Relaxed structures: GaAl2BP4

In GaAl2BP4, every P atom was replaced by N or As. Each began in the structure of GaAl2BP4, and the atoms and the lattice relaxed within its symmetry.

GaAl2BP4 (P3m1), relaxed in LDA (GPAW):
{"group": "P3m1", "cell": {"a": 3.665, "c": 12.292}, "sites": [["Al", "1a", 0, 0, 0.0002], ["Al", "1b", "1/3", "2/3", 0.2633], ["B", "1a", 0, 0, 0.5053], ["Ga", "1b", "1/3", "2/3", 0.7387], ["P", "1a", 0, 0, 0.1907], ["P", "1a", 0, 0, 0.6653], ["P", "1b", "1/3", "2/3", 0.4559], ["P", "1b", "1/3", "2/3", 0.9286]]}

GaAl2BP4 (P3m1), relaxed in TPSS (VASP):
{"group": "P3m1", "cell": {"a": 3.71, "c": 12.382}, "sites": [["Al", "1a", 0, 0, 0.9996], ["Al", "1b", "1/3", "2/3", 0.2623], ["B", "1a", 0, 0, 0.5063], ["Ga", "1b", "1/3", "2/3", 0.7384], ["P", "1a", 0, 0, 0.1906], ["P", "1a", 0, 0, 0.6669], ["P", "1b", "1/3", "2/3", 0.4553], ["P", "1b", "1/3", "2/3", 0.9285]]}

GaAl2BP4 (P3m1), relaxed in optB88-vdW (CP2K):
{"group": "P3m1", "cell": {"a": 3.725, "c": 12.414}, "sites": [["Al", "1a", 0, 0, 0], ["Al", "1b", "1/3", "2/3", 0.262], ["B", "1a", 0, 0, 0.5061], ["Ga", "1b", "1/3", "2/3", 0.7382], ["P", "1a", 0, 0, 0.1911], ["P", "1a", 0, 0, 0.6662], ["P", "1b", "1/3", "2/3", 0.4545], ["P", "1b", "1/3", "2/3", 0.9298]]}

GaAl2BN4 (P3m1), unstable to distortion according to a learned potential, relaxed in HSE06 (our DFT code):
{"group": "P3m1", "cell": {"a": 3.001, "c": 9.771}, "sites": [["Al", "1a", 0, 0, 0.0012], ["Al", "1b", "1/3", "2/3", 0.2606], ["B", "1a", 0, 0, 0.5072], ["Ga", "1b", "1/3", "2/3", 0.7362], ["N", "1a", 0, 0, 0.1926], ["N", "1a", 0, 0, 0.662], ["N", "1b", "1/3", "2/3", 0.4541], ["N", "1b", "1/3", "2/3", 0.9339]]}

GaAl2BN4 (P3m1), unstable to distortion according to a learned potential, relaxed in r2SCAN (our DFT code):
{"group": "P3m1", "cell": {"a": 3.007, "c": 9.785}, "sites": [["Al", "1a", 0, 0, 0.0011], ["Al", "1b", "1/3", "2/3", 0.2603], ["B", "1a", 0, 0, 0.5076], ["Ga", "1b", "1/3", "2/3", 0.7366], ["N", "1a", 0, 0, 0.1923], ["N", "1a", 0, 0, 0.6623], ["N", "1b", "1/3", "2/3", 0.4537], ["N", "1b", "1/3", "2/3", 0.9341]]}

GaAl2BN4 (P3m1), unstable to distortion according to a learned potential, relaxed in r2SCAN-L (VASP):
{"group": "P3m1", "cell": {"a": 3.009, "c": 9.801}, "sites": [["Al", "1a", 0, 0, 0.0015], ["Al", "1b", "1/3", "2/3", 0.26], ["B", "1a", 0, 0, 0.5071], ["Ga", "1b", "1/3", "2/3", 0.7373], ["N", "1a", 0, 0, 0.1923], ["N", "1a", 0, 0, 0.6619], ["N", "1b", "1/3", "2/3", 0.4529], ["N", "1b", "1/3", "2/3", 0.9351]]}

GaAl2BN4 (P3m1), unstable to distortion according to a learned potential, relaxed in TPSS (VASP):
{"group": "P3m1", "cell": {"a": 3.02, "c": 9.841}, "sites": [["Al", "1a", 0, 0, 0.0016], ["Al", "1b", "1/3", "2/3", 0.2606], ["B", "1a", 0, 0, 0.507], ["Ga", "1b", "1/3", "2/3", 0.7368], ["N", "1a", 0, 0, 0.1925], ["N", "1a", 0, 0, 0.6614], ["N", "1b", "1/3", "2/3", 0.4536], ["N", "1b", "1/3", "2/3", 0.9345]]}

GaAl2BAs4 (P3m1), relaxed in HSE06 (our DFT code):
{"group": "P3m1", "cell": {"a": 3.849, "c": 12.839}, "sites": [["Al", "1a", 0, 0, 0.9996], ["Al", "1b", "1/3", "2/3", 0.2613], ["As", "1a", 0, 0, 0.1904], ["As", "1a", 0, 0, 0.6682], ["As", "1b", "1/3", "2/3", 0.4545], ["As", "1b", "1/3", "2/3", 0.9293], ["B", "1a", 0, 0, 0.5055], ["Ga", "1b", "1/3", "2/3", 0.7392]]}

GaAl2BAs4 (P3m1), relaxed in LDA (GPAW):
{"group": "P3m1", "cell": {"a": 3.815, "c": 12.748}, "sites": [["Al", "1a", 0, 0, 0.9998], ["Al", "1b", "1/3", "2/3", 0.2619], ["As", "1a", 0, 0, 0.1903], ["As", "1a", 0, 0, 0.6676], ["As", "1b", "1/3", "2/3", 0.4548], ["As", "1b", "1/3", "2/3", 0.9291], ["B", "1a", 0, 0, 0.5051], ["Ga", "1b", "1/3", "2/3", 0.7394]]}

GaAl2BAs4 (P3m1), relaxed in TPSS (VASP):
{"group": "P3m1", "cell": {"a": 3.875, "c": 12.894}, "sites": [["Al", "1a", 0, 0, 0.9995], ["Al", "1b", "1/3", "2/3", 0.261], ["As", "1a", 0, 0, 0.1904], ["As", "1a", 0, 0, 0.6687], ["As", "1b", "1/3", "2/3", 0.4541], ["As", "1b", "1/3", "2/3", 0.9296], ["B", "1a", 0, 0, 0.5055], ["Ga", "1b", "1/3", "2/3", 0.7393]]}

GaAl2BAs4 (P3m1), relaxed in optB88-vdW (CP2K):
{"group": "P3m1", "cell": {"a": 3.905, "c": 12.968}, "sites": [["Al", "1a", 0, 0, 0.9999], ["Al", "1b", "1/3", "2/3", 0.2608], ["As", "1a", 0, 0, 0.191], ["As", "1a", 0, 0, 0.6679], ["As", "1b", "1/3", "2/3", 0.4534], ["As", "1b", "1/3", "2/3", 0.9309], ["B", "1a", 0, 0, 0.5051], ["Ga", "1b", "1/3", "2/3", 0.739]]}

GaAl2BAs4 (P3m1), held on the lattice of GaAl2BP4, relaxed in HSE06 (our DFT code):
{"group": "P3m1", "cell": {"a": 3.693, "c": 12.355}, "sites": [["Al", "1a", 0, 0, 0.0008], ["Al", "1b", "1/3", "2/3", 0.263], ["As", "1a", 0, 0, 0.1901], ["As", "1a", 0, 0, 0.6671], ["As", "1b", "1/3", "2/3", 0.455], ["As", "1b", "1/3", "2/3", 0.9287], ["B", "1a", 0, 0, 0.503], ["Ga", "1b", "1/3", "2/3", 0.7402]]}

GaAl2BAs4 (P3m1), held on the lattice of GaAl2BP4, relaxed in TPSS (VASP):
{"group": "P3m1", "cell": {"a": 3.71, "c": 12.382}, "sites": [["Al", "1a", 0, 0, 0.0006], ["Al", "1b", "1/3", "2/3", 0.2627], ["As", "1a", 0, 0, 0.19], ["As", "1a", 0, 0, 0.6677], ["As", "1b", "1/3", "2/3", 0.4548], ["As", "1b", "1/3", "2/3", 0.9288], ["B", "1a", 0, 0, 0.503], ["Ga", "1b", "1/3", "2/3", 0.7403]]}
